Sc2AuCd (P4/mmm)

This crystal was modelled from Sc2AuIn (P4/mmm) by replacing In by Tl, then replacing Tl by Cd.

We optimised the atoms and lattice with plane-wave r2SCAN in our DFT code, keeping the symmetry. We then ran RPA@r2SCAN (VASP) on the result. For comparison we relaxed it with the hybrid HSE06 (our DFT code) and PBEsol (our DFT code).

Computing times, on virtual CPUs of a shared AMD EPYC server
Method | k-points | One run
r2SCAN (our DFT code) | 12×12×6 | 41 s on 1 CPU
r2SCAN (VASP) | 12×12×6 | not given
PBEsol (our DFT code) | 12×12×6 | 30 s on 1 CPU
TM (VASP) | 12×12×6 | not given
r2SCAN+SOC (our DFT code) | 12×12×6 | 87 s on 1 CPU
HSE06 (our DFT code) | 11×11×6 | 31 s on 6 CPUs
RPA@r2SCAN (VASP) | n/a | not given
One run is the wall time to compute the 4-atom cell from scratch, at fixed geometry with those k-points, plus any analysis of its bands, orbitals and charges, which differs between methods. The RPA's time for a cell covers about twenty starts of its program, on the primitive cell and several k-meshes, which count as one run.

The RPA's numerical error is about 5 meV per atom in a crystal with a clear gap and 15 in one without, or at times three times that, so it doesn't resolve smaller differences. HSE06 tends to make a metal's bands too wide and its moments too large, so a GGA is often nearer to measurement. The density of states is a broadened average over interpolated bands, and can be 20% or more from the value at the Fermi level itself. The k-mesh alone can make changes of about 3% in the density of states, so its trend here is hardly resolved.

The crystal is tetragonal (P4/mmm). Its primitive cell in extended XYZ format, in Å:
4
Lattice="3.4618 0 0 0 3.4618 0 0 0 6.8485" pbc="T T T"
Sc 0 0 1.613
Sc 0 0 5.236
Cd 1.731 1.731 3.424
Au 1.731 1.731 0

At 0 K, PBEsol finds no imaginary vibration at the zone centre, though the machine-learned potential SevenNet-l3i5 finds a vibration that is very soft or unstable.

Property | Method and value
Formation energy (eV/atom) | r2SCAN gives −0.616, HSE06 gives −0.609, PBEsol gives −0.585, RPA@r2SCAN gives −0.560
Volume per atom (Å³) | r2SCAN gives 20.52, HSE06 gives 20.71, PBEsol gives 19.96
Bulk modulus (GPa) | PBEsol gives 93
Density of states within 0.4 eV of E_F (states/eV per atom) | r2SCAN gives 0.77, HSE06 gives 0.52, PBEsol gives 0.92

It has no band gap in r2SCAN, and the states at the Fermi level are mainly Sc d. It has none in HSE06 either.